Relaxed structures: Zr3NbS8

Sheets with different numbers of (0001) layers were taken from layered Zr3NbS8, stacked as in the bulk. Each sheet stands free in vacuum, and its atoms and in-plane lattice relaxed.

Zr3NbS8 (R-3m), relaxed in rev-vdW-DF2 (CP2K):
{"group": "R-3m", "cell": {"a": 7.169, "c": 17.77}, "sites": [["Nb", "3b", 0, 0, 0.5], ["S", "6c", 0, 0, 0.2513], ["S", "18h", 0.0093, 0.5046, 0.2505], ["Zr", "9d", 0, 0.5, 0.5]]}

A sheet of Zr3NbS8 (R-3m), 1 layer, relaxed in r2SCAN+rVV10 (our DFT code):
12
Lattice="7.1983 0 0 -3.5991 6.2339 0 0 0 15.984" pbc="T T F"
S 1.8 1.039 6.511
S 5.399 1.098 6.529
S -0.051 4.126 6.529
S 3.65 4.126 6.529
Zr 0 0 7.992
Zr 3.599 0 7.992
Nb -1.8 3.117 7.992
Zr 1.8 3.117 7.992
S -0.051 2.108 9.455
S 3.65 2.108 9.455
S -1.8 5.136 9.455
S 1.8 5.195 9.473

A sheet of Zr3NbS8 (R-3m), 1 layer, relaxed in rVV10 (our DFT code):
12
Lattice="7.2577 0 0 -3.6288 6.2853 0 0 0 15.984" pbc="T T F"
S 1.814 1.048 6.495
S 5.443 1.104 6.511
S -0.049 4.162 6.511
S 3.678 4.162 6.511
Zr 0 0 7.992
Zr 3.629 0 7.992
Nb -1.814 3.143 7.992
Zr 1.814 3.143 7.992
S -0.049 2.123 9.473
S 3.678 2.123 9.473
S -1.814 5.181 9.473
S 1.814 5.238 9.489

A sheet of Zr3NbS8 (R-3m), 1 layer, relaxed in rev-vdW-DF2 (CP2K):
12
Lattice="7.1608 0 0 -3.5804 6.2015 0 0 0 15.984" pbc="T T F"
S 1.79 1.034 6.482
S 5.371 1.089 6.5
S -0.048 4.107 6.5
S 3.628 4.107 6.5
Zr 0 0 7.992
Zr 3.58 0 7.992
Nb -1.79 3.101 7.992
Zr 1.79 3.101 7.992
S -0.048 2.095 9.484
S 3.628 2.095 9.484
S -1.79 5.113 9.484
S 1.79 5.168 9.502

A sheet of Zr3NbS8 (R-3m), 2 layers, relaxed in r2SCAN+rVV10 (our DFT code):
24
Lattice="7.198 0 0 -3.599 6.2336 0 0 0 21.9267" pbc="T T F"
S 1.799 1.039 6.477
S 5.398 1.103 6.502
S -0.055 4.124 6.502
S 3.654 4.124 6.502
Nb -1.799 3.117 7.984
Zr 1.799 3.119 7.957
Zr 0.002 6.233 7.957
Zr 3.597 6.233 7.957
S -0.048 2.106 9.427
S 3.647 2.106 9.427
S -1.799 5.139 9.427
S 1.799 5.195 9.439
S -1.799 3.117 12.488
S 1.799 3.173 12.5
S 0.048 6.206 12.5
S 3.551 6.206 12.5
Nb 1.799 5.195 13.943
Zr -0.002 2.079 13.97
Zr 3.601 2.079 13.97
Zr -1.799 5.193 13.97
S 1.799 1.039 15.449
S 5.398 0.975 15.425
S 0.055 4.188 15.425
S 3.544 4.188 15.425

A sheet of Zr3NbS8 (R-3m), 2 layers, relaxed in rVV10 (our DFT code):
24
Lattice="7.2584 0 0 -3.6292 6.2859 0 0 0 21.9267" pbc="T T F"
S 1.815 1.048 6.472
S 5.444 1.11 6.495
S -0.054 4.16 6.495
S 3.683 4.16 6.495
Nb -1.815 3.143 7.999
Zr 1.815 3.145 7.966
Zr 0.002 6.285 7.966
Zr 3.627 6.285 7.966
S -0.045 2.122 9.456
S 3.675 2.122 9.456
S -1.815 5.186 9.456
S 1.815 5.238 9.464
S -1.815 3.143 12.463
S 1.815 3.195 12.471
S 0.045 6.26 12.471
S 3.584 6.26 12.471
Nb 1.815 5.238 13.928
Zr -0.002 2.097 13.961
Zr 3.631 2.097 13.961
Zr -1.815 5.236 13.961
S 5.444 0.986 15.432
S 0.054 4.222 15.432
S 3.576 4.222 15.432
S 1.815 1.048 15.454

A sheet of Zr3NbS8 (R-3m), 2 layers, relaxed in rev-vdW-DF2 (CP2K):
24
Lattice="7.1634 0 0 -3.5817 6.2037 0 0 0 21.9267" pbc="T T F"
S 1.791 1.034 6.472
S 5.373 1.094 6.497
S -0.052 4.106 6.497
S 3.634 4.106 6.497
Nb -1.791 3.102 8.009
Zr 1.791 3.104 7.98
Zr 0.001 6.203 7.98
Zr 3.58 6.203 7.98
S -0.045 2.094 9.479
S 3.627 2.094 9.479
S -1.791 5.118 9.479
S 1.791 5.17 9.489
S -1.791 3.102 12.438
S 1.791 3.154 12.448
S 0.045 6.178 12.448
S 3.537 6.178 12.448
Zr -0.001 2.069 13.947
Zr 3.583 2.069 13.947
Zr -1.791 5.168 13.947
Nb 1.791 5.17 13.917
S 5.373 0.973 15.43
S 0.052 4.166 15.43
S 3.529 4.166 15.43
S 1.791 1.034 15.454
